Crystal record: Hf4Ta3 (Imm2)

Hf4Ta3 was built from Hf4Nb3 (Imm2; itself made from Hf by substitution) by replacing Nb by Ta.

How was it computed?
LDA: plane-wave DFT (VASP), gave the structure
PET-OMat-S: machine-learned potential, relaxed for itself

Computing times, on virtual CPUs of a shared server
Method | k-points | One run
LDA (VASP) | 12×12×12 | 2.7 min on 8 CPUs
PET-OMat-S | n/a | under 1 s on 1 CPU
One run is the wall time to compute the 7-atom cell from scratch, at fixed geometry with those k-points, plus any analysis of its bands, orbitals and charges, which differs between methods.

A machine-learned potential finds that this structure, once disturbed, distorts and gains at least 79 meV per atom. The density of states is a broadened average over interpolated bands, and can be 20% or more from the value at the Fermi level itself.

Where are the atoms?
The crystal is orthorhombic, Imm2 (No. 44), with a = 2.872 Å, b = 4.642 Å, c = 20.155 Å. Its sites are Ta 2a (0, 0, 0.5711), 2a (0, 0, 0.1402), 2a (0, 0, 0.4319); Hf 2a (0, 0, 0.0014), 2a (0, 0, 0.7100), 2a (0, 0, 0.2857), 2a (0, 0, 0.8597).

What does the calculation predict?
Method | Formation energy (eV/atom) | Volume per atom (Å³) | Density of states at E_F (states/eV per atom)
LDA | 0.181 | 19.20 | 1.29
PET-OMat-S | 0.187 | 20.65 | n/a

It has no band gap in LDA, and the states at the Fermi level are mainly Hf d and Ta d.

What is known of its stability?
At 0 K, PET-OMat-S finds it unstable, with imaginary vibration at the zone centre (down to 52i cm⁻¹). In LDA it is unstable against its elements.